Relaxed structures: Hf4TaC5

In Hf4TaC5, every Ta atom was replaced by Ti or V. Each began in the structure of Hf4TaC5, and the atoms and the lattice relaxed within its symmetry.

Hf4TaC5 (R-3m), relaxed in PBE (VASP):
{"group": "R-3m", "cell": {"a": 3.258, "c": 39.971}, "sites": [["C", "3a", 0, 0, 0], ["C", "6c", 0, 0, 0.1981], ["C", "6c", 0, 0, 0.4009], ["Hf", "6c", 0, 0, 0.1006], ["Hf", "6c", 0, 0, 0.2998], ["Ta", "3b", 0, 0, 0.5]]}

Hf4TiC5 (R-3m), relaxed in PBE (VASP):
{"group": "R-3m", "cell": {"a": 3.25, "c": 39.669}, "sites": [["C", "3a", 0, 0, 0], ["C", "6c", 0, 0, 0.1975], ["C", "6c", 0, 0, 0.4013], ["Hf", "6c", 0, 0, 0.1021], ["Hf", "6c", 0, 0, 0.2993], ["Ti", "3b", 0, 0, 0.5]]}

Hf4VC5 (R-3m), relaxed in PBE (VASP):
{"group": "R-3m", "cell": {"a": 3.229, "c": 39.277}, "sites": [["C", "3a", 0, 0, 0], ["C", "6c", 0, 0, 0.1958], ["C", "6c", 0, 0, 0.4022], ["Hf", "6c", 0, 0, 0.1034], ["Hf", "6c", 0, 0, 0.2988], ["V", "3b", 0, 0, 0.5]]}
